Relaxed structures from a DFT study of interstitial C in ZrO2 (P21/c)

They can include metastable forms and reference structures, such as a clean host or a free molecule. Learned potentials proposed many of the starting structures, and made any amorphous part.

A periodic cell (CO48Zr24, charge +3, net moment 1 μB), relaxed in HSE06:
73
Lattice="6.0144 -5.2253 -5.2696 6.0144 5.2253 -5.2696 3.4302 0 10.5104" pbc="T T T"
O 8.442 0.755 -7.012
Zr 10.184 -0.248 -6.781
Zr 7.381 2.412 -6.384
O 9.088 -1.869 -6.112
O 10.972 1.238 -5.367
O 6.256 -1.279 -5.18
O 11.429 -1.27 -5.169
O 6.197 3.93 -5.163
O 8.151 -3.511 -4.37
O 8.084 1.873 -4.385
Zr 9.918 2.72 -4.293
Zr 9.984 -2.327 -4.141
Zr 6.959 0.231 -3.755
Zr 6.587 -5.069 -3.669
Zr 12.144 0.217 -3.741
O 8.704 -0.862 -3.528
O 10.559 1.327 -2.784
O 5.227 -3.869 -2.707
O 5.351 1.293 -2.735
O 5.887 -1.389 -2.577
O 11.026 -1.326 -2.528
O 5.774 3.832 -2.526
O 7.632 -4.462 -1.918
O 12.897 0.918 -1.853
O 7.673 0.82 -1.839
Zr 9.42 -0.213 -1.561
Zr 4.441 -0.315 -1.514
Zr 14.574 -0.239 -1.546
Zr 6.553 -2.875 -1.129
Zr 6.527 2.37 -1.124
O 3.239 -1.961 -0.962
O 2.488 0.579 -1.008
O 8.277 -1.794 -0.87
O 8.25 3.48 -0.947
O 10.085 1.267 -0.169
O 4.964 1.236 -0.1
O 5.494 -1.31 0.061
O 10.543 -1.269 0.104
C 2.37 0.512 0.318
O 7.31 -3.524 0.753
O 7.258 1.748 0.784
O 12.346 1.791 0.81
Zr 8.984 -2.382 1.073
Zr 8.973 2.797 1.056
O 2.823 -0.436 1.153
Zr 6.065 0.215 1.519
Zr 11.217 0.218 1.5
O 7.762 -0.896 1.802
O 12.966 -0.839 1.78
O 7.855 4.353 1.804
O 9.847 -3.879 2.546
O 4.491 1.386 2.521
O 9.639 1.364 2.476
O 4.793 -1.338 2.661
O 10.071 -1.324 2.718
O 10.166 3.89 2.722
O 6.784 0.874 3.428
Zr 8.512 -0.168 3.701
Zr 3.406 -0.144 3.735
Zr 5.622 -2.834 4.115
Zr 10.672 -2.672 4.149
Zr 5.634 2.418 4.166
O 7.348 3.468 4.437
O 7.315 -1.681 4.469
O 4.045 1.239 5.128
O 9.23 1.255 5.137
O 9.18 -3.916 5.172
O 4.518 -1.264 5.323
O 6.328 1.73 6.14
Zr 8.037 -2.357 6.347
Zr 8.071 2.762 6.34
Zr 5.147 0.119 6.692
O 6.916 -0.769 7.149

A periodic cell (CO48Zr24, charge +1, net moment 1 μB), relaxed in HSE06:
73
Lattice="6.0144 -5.2253 -5.2696 6.0144 5.2253 -5.2696 3.4302 0 10.5104" pbc="T T T"
O 8.481 0.791 -7.048
Zr 10.21 -0.237 -6.767
Zr 7.315 -2.787 -6.409
Zr 7.365 2.383 -6.355
O 9.058 -1.741 -5.988
O 10.948 1.262 -5.369
O 6.265 -1.301 -5.12
O 11.44 -1.238 -5.149
O 6.202 3.914 -5.12
O 8.347 -3.766 -4.463
O 8.095 1.782 -4.39
Zr 9.9 2.725 -4.219
Zr 9.972 -2.324 -4.143
Zr 6.695 -5.053 -3.684
Zr 6.912 0.195 -3.701
Zr 12.14 0.236 -3.734
O 8.648 -0.946 -3.426
O 10.541 1.325 -2.768
O 5.268 -3.868 -2.729
O 5.375 1.348 -2.74
O 5.82 -1.335 -2.499
O 11.018 -1.323 -2.523
O 5.806 3.89 -2.503
O 7.647 -4.342 -1.883
O 2.545 1.042 -1.922
O 7.713 0.864 -1.832
O 12.869 0.912 -1.835
Zr 9.42 -0.226 -1.535
Zr 14.567 -0.225 -1.538
Zr 4.135 -0.18 -1.416
Zr 6.488 -2.8 -1.119
Zr 6.543 2.377 -1.125
O 3.167 -1.962 -0.905
O 8.255 3.521 -0.894
O 8.224 -1.731 -0.813
O 5.031 1.343 -0.112
O 10.094 1.278 -0.144
O 5.411 -1.272 0.144
O 10.544 -1.265 0.111
C 2.801 0.19 0.468
O 7.259 -3.484 0.779
O 7.309 1.738 0.784
O 12.399 1.738 0.804
Zr 8.962 -2.378 1.085
Zr 9.005 2.832 1.085
Zr 6.086 0.23 1.513
Zr 11.226 0.221 1.512
O 2.701 -0.653 1.598
O 7.779 -0.888 1.829
O 12.936 -0.908 1.832
O 7.825 4.349 1.817
O 9.624 -3.869 2.504
O 4.518 1.368 2.516
O 9.658 1.357 2.49
O 4.873 -1.343 2.741
O 10.101 -1.346 2.74
O 10.136 3.897 2.774
O 6.832 0.889 3.408
Zr 8.537 -0.208 3.729
Zr 3.406 -0.15 3.764
Zr 5.631 -2.817 4.157
Zr 5.656 2.399 4.152
O 7.35 3.501 4.445
O 7.342 -1.697 4.481
O 9.222 1.236 5.144
O 4.052 1.278 5.138
O 9.279 -3.95 5.168
O 4.535 -1.252 5.382
O 6.391 1.706 6.005
Zr 8.065 -2.328 6.399
Zr 8.089 2.776 6.357
Zr 5.189 0.236 6.791
O 6.89 -0.855 7.125

A periodic cell (CO48Zr24, charge +3, net moment 1 μB), relaxed in DD-RSH-CAM:
73
Lattice="6.0144 -5.2253 -5.2696 6.0144 5.2253 -5.2696 3.4302 0 10.5104" pbc="T T T"
O 8.465 0.782 -7.051
Zr 10.184 -0.252 -6.788
Zr 7.388 2.403 -6.388
O 9.067 -1.832 -6.082
O 10.984 1.248 -5.372
O 6.242 -1.284 -5.169
O 11.414 -1.269 -5.161
O 6.18 3.929 -5.158
O 8.173 -3.528 -4.386
O 8.099 1.841 -4.417
Zr 9.919 2.715 -4.3
Zr 9.973 -2.318 -4.137
Zr 6.957 0.235 -3.752
Zr 6.596 -5.068 -3.671
Zr 12.149 0.217 -3.74
O 8.683 -0.881 -3.49
O 10.579 1.326 -2.791
O 5.235 -3.875 -2.714
O 5.359 1.292 -2.739
O 5.877 -1.392 -2.57
O 11.006 -1.324 -2.519
O 5.77 3.836 -2.524
O 7.645 -4.443 -1.932
O 7.688 0.85 -1.865
O 12.916 0.938 -1.878
Zr 9.412 -0.215 -1.557
Zr 4.436 -0.322 -1.509
Zr 14.572 -0.246 -1.544
Zr 6.556 -2.877 -1.129
Zr 6.53 2.369 -1.123
O 3.236 -1.958 -0.951
O 2.51 0.587 -0.991
O 8.236 3.5 -0.923
O 8.256 -1.769 -0.838
O 10.1 1.269 -0.18
O 4.985 1.234 -0.105
O 5.479 -1.31 0.066
O 10.527 -1.275 0.116
C 2.373 0.516 0.311
O 7.326 -3.548 0.733
O 7.279 1.722 0.757
O 12.366 1.761 0.781
Zr 8.975 -2.376 1.079
O 2.813 -0.426 1.129
Zr 8.97 2.798 1.058
Zr 6.064 0.224 1.517
Zr 11.221 0.217 1.496
O 7.741 -0.919 1.827
O 12.941 -0.879 1.811
O 7.838 4.327 1.831
O 9.872 -3.875 2.541
O 4.504 1.387 2.517
O 9.654 1.363 2.465
O 4.77 -1.335 2.663
O 10.05 -1.317 2.731
O 10.156 3.893 2.732
O 6.803 0.903 3.397
Zr 8.5 -0.169 3.704
Zr 3.402 -0.143 3.743
Zr 5.626 -2.839 4.112
Zr 10.666 -2.663 4.155
Zr 5.636 2.416 4.165
O 7.297 -1.659 4.491
O 7.329 3.494 4.46
O 4.057 1.238 5.12
O 9.242 1.255 5.127
O 9.19 -3.912 5.167
O 4.509 -1.268 5.335
O 6.349 1.702 6.105
Zr 8.034 -2.357 6.348
Zr 8.068 2.764 6.336
Zr 5.154 0.118 6.689
O 6.903 -0.788 7.17

A periodic cell (CO48Zr24, charge +1, net moment 1 μB), relaxed in DD-RSH-CAM:
73
Lattice="6.0144 -5.2253 -5.2696 6.0144 5.2253 -5.2696 3.4302 0 10.5104" pbc="T T T"
O 8.499 0.814 -7.078
Zr 10.205 -0.237 -6.766
Zr 7.321 -2.786 -6.411
Zr 7.369 2.375 -6.359
O 9.044 -1.721 -5.969
O 10.96 1.271 -5.376
O 6.246 -1.304 -5.108
O 11.421 -1.234 -5.137
O 6.182 3.908 -5.108
O 8.367 -3.782 -4.459
O 8.111 1.747 -4.423
Zr 9.899 2.725 -4.222
Zr 9.965 -2.32 -4.139
Zr 6.699 -5.055 -3.686
Zr 6.916 0.198 -3.706
Zr 12.146 0.239 -3.735
O 8.637 -0.96 -3.401
O 10.56 1.323 -2.78
O 5.397 1.359 -2.755
O 5.277 -3.868 -2.738
O 5.808 -1.333 -2.492
O 10.998 -1.324 -2.514
O 5.8 3.902 -2.494
O 7.653 -4.322 -1.898
O 7.728 0.888 -1.858
O 12.887 0.937 -1.861
O 2.553 1.049 -1.929
Zr 9.413 -0.228 -1.532
Zr 14.562 -0.231 -1.536
Zr 4.13 -0.182 -1.412
Zr 6.49 -2.8 -1.12
Zr 6.55 2.373 -1.128
O 3.158 -1.949 -0.882
O 8.238 3.543 -0.872
O 8.205 -1.704 -0.786
O 10.112 1.281 -0.16
O 5.045 1.343 -0.121
O 10.526 -1.266 0.124
O 5.398 -1.273 0.153
C 2.804 0.202 0.471
O 7.281 -3.514 0.752
O 7.328 1.71 0.753
O 12.417 1.713 0.778
Zr 8.955 -2.377 1.086
Zr 9 2.832 1.086
Zr 6.092 0.234 1.509
Zr 11.232 0.222 1.507
O 2.69 -0.662 1.603
O 7.808 4.318 1.846
O 7.759 -0.916 1.857
O 12.917 -0.938 1.861
O 9.644 -3.871 2.492
O 4.538 1.368 2.507
O 9.676 1.353 2.475
O 4.855 -1.341 2.755
O 10.084 -1.347 2.755
O 10.12 3.898 2.786
O 6.854 0.919 3.38
Zr 8.526 -0.212 3.732
Zr 3.398 -0.15 3.762
Zr 5.66 2.397 4.148
Zr 5.636 -2.818 4.153
O 7.321 -1.669 4.511
O 7.327 3.528 4.473
O 9.234 1.235 5.128
O 4.066 1.28 5.119
O 9.304 -3.957 5.157
O 4.517 -1.253 5.396
O 6.407 1.679 5.982
Zr 8.059 -2.326 6.405
Zr 8.081 2.78 6.358
Zr 5.194 0.237 6.788
O 6.875 -0.873 7.151

A periodic cell (CO48Zr24, charge +1, net moment 1 μB), relaxed in HSE06:
73
Lattice="6.0144 -5.2253 -5.2696 6.0144 5.2253 -5.2696 3.4302 0 10.5104" pbc="T T T"
O 8.534 0.946 -7.122
Zr 10.27 -0.194 -6.847
Zr 7.281 -2.725 -6.33
O 9.086 -1.781 -6.158
O 10.916 1.301 -5.429
O 6.234 -1.261 -5.179
O 11.39 -1.236 -5.183
O 6.137 3.883 -5.167
O 8.124 1.741 -4.561
O 8.001 -3.263 -4.374
Zr 9.817 -2.382 -4.194
Zr 9.866 2.787 -4.139
Zr 6.972 0.238 -3.781
Zr 12.075 0.207 -3.767
O 8.701 -0.791 -3.5
O 5.347 -3.889 -2.78
O 5.362 1.336 -2.776
O 10.511 1.346 -2.778
O 5.899 -1.357 -2.55
O 10.954 -1.358 -2.528
O 5.792 3.878 -2.539
O 7.707 -4.37 -1.894
O 7.676 0.909 -1.871
O 12.833 0.887 -1.867
Zr 4.473 -0.172 -1.595
Zr 9.386 -0.221 -1.55
Zr 14.526 -0.23 -1.551
O 2.452 0.653 -1.607
Zr 6.532 -2.897 -1.167
Zr 6.508 2.449 -1.126
O 8.213 -1.738 -0.843
O 2.82 -1.459 -0.816
O 8.207 3.519 -0.774
C 2.352 -0.191 -0.477
O 4.966 1.311 -0.159
O 10.068 1.264 -0.149
O 5.319 -1.275 0.063
O 10.518 -1.279 0.106
O 7.255 -3.528 0.751
O 7.247 1.724 0.787
O 12.388 1.73 0.775
Zr 8.967 -2.409 1.074
Zr 8.942 2.825 1.08
Zr 1.019 0.181 1.406
Zr 6.045 0.224 1.499
Zr 11.192 0.226 1.497
O 7.743 -0.913 1.797
O 12.899 -0.864 1.793
O 7.765 4.335 1.823
O 2.608 -1.041 1.912
O 9.725 -3.882 2.49
O 4.461 1.328 2.457
O 9.595 1.322 2.485
O 4.974 -1.356 2.727
O 10.071 -1.325 2.729
O 10.079 3.857 2.715
O 6.772 0.876 3.414
Zr 3.395 -0.236 3.71
Zr 8.472 -0.236 3.696
Zr 5.635 -2.848 4.147
Zr 10.64 2.324 4.105
Zr 5.593 2.393 4.146
O 7.288 3.487 4.447
O 7.338 -1.741 4.453
O 9.187 -3.953 5.087
O 9.172 1.238 5.111
O 4.049 1.251 5.119
O 4.531 -1.278 5.363
O 6.343 1.704 6.125
Zr 8.11 -2.426 6.35
Zr 8.054 2.849 6.357
Zr 5.178 0.15 6.737
O 6.951 -0.883 7.114

A periodic cell (CO48Zr24, charge +1, net moment 1 μB), relaxed in DD-RSH-CAM:
73
Lattice="6.0144 -5.2253 -5.2696 6.0144 5.2253 -5.2696 3.4302 0 10.5104" pbc="T T T"
O 8.545 0.962 -7.147
Zr 10.266 -0.195 -6.844
Zr 7.284 -2.727 -6.324
O 9.072 -1.75 -6.128
O 10.933 1.306 -5.438
O 6.222 -1.272 -5.17
O 11.377 -1.234 -5.168
O 6.125 3.881 -5.157
O 8.139 1.724 -4.583
O 8.014 -3.278 -4.397
Zr 9.814 -2.373 -4.19
Zr 9.863 2.784 -4.129
Zr 6.974 0.239 -3.782
Zr 12.085 0.212 -3.77
O 8.682 -0.813 -3.473
O 5.36 -3.891 -2.789
O 5.37 1.325 -2.785
O 10.529 1.344 -2.791
O 5.89 -1.357 -2.539
O 10.936 -1.354 -2.512
O 5.772 3.871 -2.525
O 7.723 -4.351 -1.921
O 7.694 0.937 -1.9
O 12.854 0.915 -1.894
Zr 4.47 -0.169 -1.595
O 2.462 0.659 -1.61
Zr 9.379 -0.222 -1.546
Zr 14.522 -0.234 -1.545
Zr 6.538 -2.902 -1.173
Zr 6.516 2.446 -1.127
O 8.194 -1.714 -0.819
O 2.802 -1.447 -0.818
O 8.191 3.547 -0.752
C 2.351 -0.202 -0.482
O 4.984 1.316 -0.171
O 10.086 1.266 -0.162
O 5.291 -1.271 0.075
O 10.5 -1.281 0.12
O 7.275 -3.555 0.722
O 12.406 1.705 0.748
O 7.27 1.698 0.759
Zr 8.962 -2.406 1.076
Zr 8.938 2.83 1.083
Zr 1.024 0.186 1.4
Zr 6.049 0.231 1.498
Zr 11.199 0.226 1.494
O 7.724 -0.936 1.823
O 12.884 -0.889 1.82
O 2.597 -1.052 1.92
O 7.744 4.307 1.853
O 4.478 1.329 2.445
O 9.742 -3.882 2.475
O 9.612 1.321 2.472
O 4.956 -1.352 2.741
O 10.053 -1.326 2.742
O 10.059 3.858 2.726
O 6.792 0.904 3.387
Zr 3.389 -0.236 3.71
Zr 8.469 -0.24 3.698
Zr 5.642 -2.848 4.145
Zr 10.643 2.317 4.097
Zr 5.598 2.392 4.146
O 7.318 -1.713 4.479
O 7.27 3.513 4.478
O 9.199 -3.951 5.076
O 9.19 1.234 5.099
O 4.066 1.252 5.104
O 4.516 -1.279 5.379
O 6.359 1.683 6.104
Zr 8.106 -2.425 6.352
Zr 8.049 2.851 6.36
Zr 5.184 0.149 6.738
O 6.942 -0.903 7.132

A periodic cell (CO48Zr24, charge +4), relaxed in HSE06:
73
Lattice="6.0144 -5.2253 -5.2696 6.0144 5.2253 -5.2696 3.4302 0 10.5104" pbc="T T T"
O 8.42 0.741 -6.994
Zr 10.147 -0.262 -6.754
Zr 7.389 2.422 -6.388
O 9.074 -1.89 -6.094
O 10.982 1.217 -5.362
O 6.247 -1.258 -5.189
O 11.425 -1.286 -5.155
O 6.221 3.972 -5.142
O 8.129 -3.581 -4.422
O 8.089 1.896 -4.381
Zr 9.94 2.689 -4.307
Zr 9.994 -2.313 -4.12
Zr 6.969 0.247 -3.764
Zr 12.155 0.207 -3.732
Zr 6.502 -5.068 -3.616
O 8.702 -0.868 -3.531
O 10.564 1.32 -2.784
O 5.203 -3.875 -2.689
O 5.359 1.291 -2.732
O 5.915 -1.407 -2.595
O 11.031 -1.326 -2.523
O 5.765 3.841 -2.504
O 7.635 -4.469 -1.969
O 12.904 0.927 -1.852
O 7.673 0.819 -1.838
Zr 4.492 -0.349 -1.551
Zr 9.42 -0.209 -1.553
Zr 14.573 -0.235 -1.54
Zr 6.571 -2.882 -1.118
Zr 6.527 2.36 -1.106
O 3.268 -1.98 -0.996
O 2.512 0.577 -1.023
O 8.283 -1.799 -0.868
O 8.231 3.489 -0.931
O 10.079 1.27 -0.168
O 4.93 1.211 -0.09
O 5.51 -1.328 0.056
O 10.546 -1.266 0.108
C 2.554 0.56 0.259
O 7.329 -3.55 0.738
O 7.244 1.742 0.787
O 12.341 1.794 0.806
O 2.768 -0.436 1.031
Zr 8.982 -2.377 1.077
Zr 8.97 2.795 1.062
Zr 6.056 0.209 1.527
Zr 11.215 0.221 1.497
O 7.748 -0.902 1.808
O 12.977 -0.827 1.788
O 7.859 4.345 1.821
O 4.455 1.379 2.526
O 9.634 1.373 2.48
O 9.849 -3.873 2.562
O 4.747 -1.329 2.643
O 10.062 -1.307 2.707
O 10.181 3.904 2.732
O 6.764 0.875 3.433
Zr 8.503 -0.146 3.7
Zr 3.41 -0.148 3.769
Zr 5.615 -2.833 4.112
Zr 10.642 -2.64 4.133
Zr 5.631 2.424 4.177
O 7.36 3.466 4.446
O 7.307 -1.674 4.464
O 4.05 1.241 5.147
O 9.23 1.279 5.14
O 9.192 -3.909 5.199
O 4.519 -1.264 5.326
O 6.327 1.742 6.154
Zr 8.017 -2.344 6.329
Zr 8.067 2.757 6.34
Zr 5.15 0.125 6.698
O 6.931 -0.758 7.137

A periodic cell (CO48Zr24, charge +3, atomic moments summing to 0.7 μB), relaxed in HSE06:
73
Lattice="6.0144 -5.2253 -5.2696 6.0144 5.2253 -5.2696 3.4302 0 10.5104" pbc="T T T"
O 8.439 0.751 -7.008
Zr 10.185 -0.246 -6.78
Zr 7.38 2.413 -6.384
O 9.093 -1.874 -6.117
O 10.971 1.238 -5.365
O 6.258 -1.278 -5.18
O 11.431 -1.27 -5.172
O 6.202 3.93 -5.165
O 8.149 -3.51 -4.369
O 8.08 1.877 -4.383
Zr 9.917 2.721 -4.29
Zr 9.982 -2.33 -4.143
Zr 6.958 0.23 -3.756
Zr 6.586 -5.069 -3.668
Zr 12.143 0.215 -3.741
O 8.705 -0.859 -3.532
O 10.555 1.327 -2.782
O 5.224 -3.867 -2.704
O 5.349 1.294 -2.733
O 5.891 -1.389 -2.579
O 11.027 -1.327 -2.531
O 5.775 3.831 -2.526
O 7.629 -4.465 -1.917
O 12.894 0.916 -1.85
O 7.67 0.816 -1.835
Zr 9.421 -0.212 -1.561
Zr 4.441 -0.313 -1.516
Zr 14.576 -0.237 -1.547
Zr 6.552 -2.873 -1.128
Zr 6.525 2.371 -1.123
O 3.241 -1.963 -0.966
O 2.486 0.577 -1.01
O 8.28 -1.797 -0.873
O 8.252 3.476 -0.95
O 10.083 1.267 -0.166
O 4.96 1.235 -0.098
O 5.495 -1.309 0.061
O 10.546 -1.269 0.102
C 2.37 0.508 0.317
O 7.308 -3.523 0.755
O 7.253 1.752 0.789
O 12.342 1.795 0.813
Zr 8.985 -2.384 1.073
Zr 8.974 2.797 1.055
O 2.826 -0.439 1.155
Zr 6.064 0.214 1.52
Zr 11.217 0.217 1.5
O 7.765 -0.893 1.798
O 12.972 -0.833 1.776
O 7.859 4.358 1.801
O 9.845 -3.879 2.548
O 4.487 1.384 2.522
O 9.636 1.365 2.479
O 4.795 -1.338 2.659
O 10.074 -1.324 2.714
O 10.169 3.89 2.72
O 6.78 0.87 3.433
Zr 8.514 -0.167 3.701
Zr 3.406 -0.144 3.734
Zr 5.62 -2.832 4.115
Zr 10.674 -2.673 4.148
Zr 5.634 2.418 4.167
O 7.353 3.465 4.433
O 7.317 -1.682 4.466
O 4.044 1.24 5.131
O 9.227 1.256 5.139
O 9.178 -3.916 5.173
O 4.52 -1.264 5.32
O 6.324 1.736 6.145
Zr 8.037 -2.357 6.347
Zr 8.072 2.762 6.34
Zr 5.148 0.12 6.693
O 6.92 -0.766 7.145

A periodic cell (CO48Zr24, charge +2), relaxed in HSE06:
73
Lattice="6.0144 -5.2253 -5.2696 6.0144 5.2253 -5.2696 3.4302 0 10.5104" pbc="T T T"
O 8.453 0.774 -7.039
Zr 10.167 -0.252 -6.759
Zr 7.355 2.39 -6.374
O 9.045 -1.792 -6.002
O 10.945 1.25 -5.383
O 6.264 -1.293 -5.157
O 11.423 -1.244 -5.154
O 6.227 3.961 -5.127
O 8.092 1.792 -4.402
Zr 9.913 2.681 -4.251
Zr 9.982 -2.319 -4.155
Zr 6.91 0.196 -3.726
Zr 12.145 0.223 -3.741
Zr 6.582 -5.031 -3.633
O 8.64 -0.962 -3.454
O 10.54 1.308 -2.779
O 5.224 -3.856 -2.71
O 5.37 1.345 -2.746
O 5.833 -1.342 -2.53
O 11.017 -1.337 -2.539
O 5.794 3.885 -2.502
O 7.649 -4.343 -1.946
O 2.504 0.952 -1.874
O 7.71 0.858 -1.848
O 12.861 0.903 -1.838
Zr 4.194 -0.189 -1.47
Zr 9.421 -0.228 -1.548
Zr 14.56 -0.223 -1.549
Zr 6.489 -2.792 -1.121
Zr 6.549 2.369 -1.128
O 3.149 -1.931 -0.935
O 8.237 3.536 -0.903
O 8.227 -1.742 -0.832
O 10.081 1.278 -0.158
O 5.022 1.34 -0.116
O 5.415 -1.278 0.119
O 10.544 -1.263 0.092
C 2.951 0.187 0.503
O 2.288 1.316 0.714
O 7.262 -3.497 0.755
O 7.301 1.735 0.776
O 12.376 1.756 0.798
Zr 8.962 -2.379 1.071
Zr 9.004 2.825 1.079
O 2.668 -0.682 1.452
Zr 6.091 0.223 1.503
Zr 11.217 0.221 1.494
O 7.77 -0.891 1.816
O 12.955 -0.877 1.813
O 7.822 4.344 1.813
O 9.61 -3.87 2.5
O 4.476 1.353 2.492
O 9.644 1.352 2.481
O 4.812 -1.347 2.714
O 10.098 -1.347 2.711
O 10.13 3.892 2.752
O 6.8 0.875 3.412
Zr 8.534 -0.2 3.713
Zr 3.415 -0.148 3.783
Zr 5.619 -2.819 4.141
Zr 10.718 -2.791 4.061
Zr 5.652 2.407 4.15
O 7.366 3.482 4.433
O 7.335 -1.703 4.45
O 4.049 1.272 5.135
O 9.209 1.252 5.138
O 9.258 -3.925 5.189
O 4.531 -1.252 5.367
O 6.362 1.744 6.038
Zr 8.084 2.77 6.341
Zr 8.046 -2.32 6.364
Zr 5.186 0.225 6.789
O 6.914 -0.822 7.081

A periodic cell (CO48Zr24, charge +1, atomic moments summing to 0.6 μB), relaxed in HSE06:
73
Lattice="6.0144 -5.2253 -5.2696 6.0144 5.2253 -5.2696 3.4302 0 10.5104" pbc="T T T"
O 8.476 0.786 -7.043
Zr 10.214 -0.237 -6.769
Zr 7.362 2.386 -6.356
O 9.06 -1.744 -5.99
O 10.945 1.258 -5.368
O 11.444 -1.238 -5.153
O 6.269 -1.3 -5.123
O 6.209 3.915 -5.124
O 8.344 -3.765 -4.465
O 8.09 1.789 -4.385
Zr 9.902 2.724 -4.219
Zr 9.975 -2.326 -4.143
Zr 6.691 -5.057 -3.685
Zr 6.909 0.195 -3.699
Zr 12.136 0.234 -3.734
O 8.648 -0.943 -3.43
O 10.535 1.326 -2.765
O 5.268 -3.867 -2.727
O 5.37 1.347 -2.737
O 5.824 -1.337 -2.501
O 11.019 -1.323 -2.525
O 5.809 3.886 -2.503
O 7.643 -4.347 -1.883
O 2.546 1.039 -1.921
O 7.711 0.859 -1.826
O 12.866 0.908 -1.832
Zr 9.423 -0.224 -1.533
Zr 14.568 -0.223 -1.535
Zr 4.142 -0.181 -1.419
Zr 6.483 -2.798 -1.116
Zr 6.542 2.377 -1.124
O 3.168 -1.964 -0.908
O 8.259 3.514 -0.898
O 8.228 -1.739 -0.818
O 5.027 1.343 -0.11
O 10.091 1.278 -0.139
O 5.412 -1.271 0.144
O 10.547 -1.266 0.109
C 2.803 0.188 0.466
O 7.255 -3.48 0.783
O 7.306 1.745 0.789
O 12.396 1.743 0.81
Zr 8.965 -2.38 1.086
Zr 9.006 2.831 1.085
Zr 6.086 0.231 1.511
Zr 11.224 0.219 1.511
O 2.705 -0.652 1.599
O 7.782 -0.883 1.824
O 12.939 -0.903 1.829
O 7.829 4.356 1.813
O 9.619 -3.871 2.507
O 4.512 1.365 2.518
O 9.654 1.358 2.493
O 4.876 -1.342 2.738
O 10.103 -1.344 2.737
O 10.14 3.899 2.77
O 6.827 0.883 3.414
Zr 8.539 -0.206 3.727
Zr 3.406 -0.149 3.768
Zr 10.744 -2.785 4.098
Zr 5.629 -2.819 4.159
Zr 5.653 2.402 4.151
O 7.355 3.495 4.438
O 7.346 -1.703 4.476
O 9.219 1.236 5.147
O 4.049 1.279 5.141
O 9.276 -3.945 5.172
O 4.539 -1.252 5.378
O 6.388 1.712 6.009
Zr 8.066 -2.329 6.399
Zr 8.091 2.779 6.356
Zr 5.186 0.236 6.789
O 6.894 -0.849 7.12

A periodic cell (CO48Zr24), relaxed in HSE06:
73
Lattice="6.0144 -5.2253 -5.2696 6.0144 5.2253 -5.2696 3.4302 0 10.5104" pbc="T T T"
O 8.543 0.927 -7.133
Zr 10.291 -0.186 -6.865
Zr 7.309 -2.756 -6.359
O 9.114 -1.787 -6.184
O 10.928 1.317 -5.45
O 6.255 -1.255 -5.2
O 11.408 -1.208 -5.199
O 6.166 3.897 -5.187
O 8.13 1.72 -4.559
O 8.013 -3.247 -4.399
Zr 9.838 -2.38 -4.218
Zr 9.87 2.808 -4.175
Zr 6.957 0.232 -3.775
Zr 12.091 0.225 -3.783
O 8.715 -0.79 -3.512
O 5.354 -3.883 -2.79
O 5.381 1.37 -2.782
O 10.528 1.359 -2.8
O 5.909 -1.359 -2.564
O 5.815 3.897 -2.556
O 10.978 -1.352 -2.548
O 7.732 -4.346 -1.919
O 7.702 0.919 -1.875
O 12.839 0.89 -1.869
O 2.406 0.66 -1.663
Zr 9.407 -0.212 -1.574
Zr 14.55 -0.219 -1.562
Zr 4.389 -0.129 -1.546
Zr 6.531 -2.865 -1.195
Zr 6.535 2.461 -1.146
O 8.236 -1.727 -0.862
O 2.837 -1.555 -0.841
O 8.219 3.551 -0.755
C 2.593 -0.186 -0.387
O 10.086 1.278 -0.165
O 5.034 1.371 -0.156
O 5.375 -1.272 0.079
O 10.54 -1.264 0.084
O 7.267 -3.515 0.735
O 7.291 1.726 0.784
O 12.4 1.75 0.771
Zr 8.98 -2.399 1.052
Zr 8.966 2.839 1.076
Zr 1.072 0.174 1.375
Zr 6.06 0.235 1.476
Zr 11.212 0.234 1.481
O 7.766 -0.901 1.784
O 12.924 -0.852 1.768
O 7.775 4.347 1.815
O 2.588 -1.096 1.958
O 4.473 1.333 2.446
O 9.691 -3.873 2.464
O 9.614 1.322 2.473
O 4.986 -1.339 2.716
O 10.098 -1.328 2.707
O 10.084 3.857 2.7
O 6.788 0.876 3.411
Zr 3.41 -0.226 3.709
Zr 8.501 -0.231 3.684
Zr 5.651 -2.831 4.134
Zr 10.668 2.335 4.104
Zr 5.615 2.401 4.134
O 7.363 -1.742 4.428
O 7.315 3.489 4.426
O 9.206 -3.952 5.072
O 9.173 1.244 5.108
O 4.066 1.264 5.109
O 4.557 -1.266 5.355
O 6.352 1.735 6.114
Zr 8.139 -2.407 6.347
Zr 8.086 2.855 6.347
Zr 5.204 0.165 6.75
O 6.966 -0.864 7.073
